Computed properties of NaLiAlGaO4 (C2/m)

NaLiAlGaO4 was derived from NaLiAl2O4 (C2/m; itself made from LiCoO2 by substitution) by making a 2 + 2 superlattice of Al and Ga (001) planes (on the ordered crystal's own axes).

How was it computed?
Structure relaxed by PBEsol in the program VASP. Also run on that structure: the hybrid HSE06@PBE (GPAW). Relaxed separately: the machine-learned potential MACE-MPA-0+D3(BJ).

Computing times, on virtual CPUs of a shared server
Method | k-points | One run
PBEsol (VASP) | 7×7×3 | not given
HSE06@PBE (GPAW) | 4×4×2 | 5 min on 4 CPUs
MACE-MPA-0+D3(BJ) | n/a | under 1 s on 1 CPU
One run is the wall time to compute the 16-atom cell from scratch, at fixed geometry with those k-points, plus any analysis of its bands, orbitals and charges, which differs between methods.

Where are the atoms?
{"space_group": "C2/m (No. 12)", "abc_angstrom": [10.29, 2.899, 10.083], "angles": [90, 99.12, 90], "sites": [["Li", "4i", 0.002, 0, 0.2538], ["O", "4i", 0.6423, 0, 0.202], ["O", "4i", 0.3528, 0, 0.3122], ["O", "4i", 0.8527, 0, 0.063], ["O", "4i", 0.1529, 0, 0.4407], ["Na", "2b", 0, 0.5, 0], ["Na", "2d", 0, 0.5, 0.5], ["Ga", "4i", 0.2493, 0, 0.1291], ["Al", "4i", 0.2502, 0, 0.6226]]}

What does the calculation predict?
Property | Method and value
Band gap (eV) | PBEsol gives 4.20, HSE06@PBE gives 5.96
Formation energy (eV/atom) | PBEsol gives −2.336, MACE-MPA-0+D3(BJ) gives −2.480
Volume per atom (Å³) | PBEsol gives 9.28, MACE-MPA-0+D3(BJ) gives 9.23
Bulk modulus (GPa) | MACE-MPA-0+D3(BJ) gives 142
Harmonic-mean electron mass (m_e) | PBEsol gives 0.418

In PBEsol the gap is indirect; the valence edge is mainly O p.

What is known of its stability?
At 0 K, MACE-MPA-0+D3(BJ) finds no imaginary vibration in a supercell of 64 atoms.